Relaxed structures: PbVO3

One point defect at a time was put into PbVO3: O vacancy (2-fold site); O vacancy (1-fold site). The perfect cell has 30 atoms. Its lattice was held, and the atoms relaxed.

A neutral O vacancy (2-fold site) in PbVO3 (P4mm), 30-atom cell, spin-polarized, relaxed in PBEsol:
29
Lattice="-3.751 3.751 4.7409 -3.751 -3.751 4.7409 7.502 -3.751 4.7409" pbc="T T T"
O -0.069 0 1.599
Pb -1.892 -1.895 2.621
Pb -1.892 1.895 2.621
Pb 1.868 -1.689 2.794
O -1.906 0 4.126
O 0.005 -1.841 4.265
O 3.709 -1.813 4.305
V 0.011 -3.751 4.74
V 3.733 -3.751 4.745
V -3.736 0 4.745
V -0.158 0 4.796
O 0.019 -3.751 6.402
O 3.789 -3.751 6.421
O -3.715 0 6.397
O 0.15 0 6.446
Pb 1.889 -5.666 7.323
Pb 1.889 -1.836 7.323
Pb -1.883 -2.062 7.535
O 1.837 0 8.848
O 3.75 -5.621 8.866
O 3.75 -1.881 8.866
O -5.607 0 8.875
O -1.873 0 8.937
O 1.922 -3.751 8.971
O -3.746 -1.91 9.006
O -0.042 -1.938 9.046
V 0.194 -3.751 9.557
O -0.111 -3.751 11.256
V -0.011 -3.751 14.165

A neutral O vacancy (1-fold site) in PbVO3 (P4mm), 30-atom cell, spin-polarized, relaxed in PBEsol:
29
Lattice="-3.751 3.751 4.7409 -3.751 -3.751 4.7409 7.502 -3.751 4.7409" pbc="T T T"
Pb -1.845 -1.847 2.665
Pb 1.865 -1.847 2.686
Pb -1.845 1.847 2.665
O 0.013 -1.851 4.205
O 3.716 -1.859 4.184
O -1.846 0 4.208
V 0.012 -3.751 4.748
V 3.738 -3.751 4.747
V -3.738 0 4.783
V -0.004 0 4.828
O 0.059 -3.751 6.417
O 3.674 -3.751 6.413
O -3.74 0 6.448
O -0.036 0 6.492
Pb 1.856 -5.598 7.426
Pb -1.886 -1.904 7.427
Pb 1.856 -1.904 7.426
O -1.891 0 8.83
O 3.777 -5.565 8.898
O -3.738 -1.9 8.946
O -0.035 -1.892 8.925
O 3.777 -1.937 8.898
O -5.553 0 8.886
O -1.889 -3.751 8.988
O 1.864 -3.751 8.958
O 1.817 0 9.026
V -0.003 -3.751 9.547
O 0.028 -3.751 11.222
V -0.003 -3.751 13.951
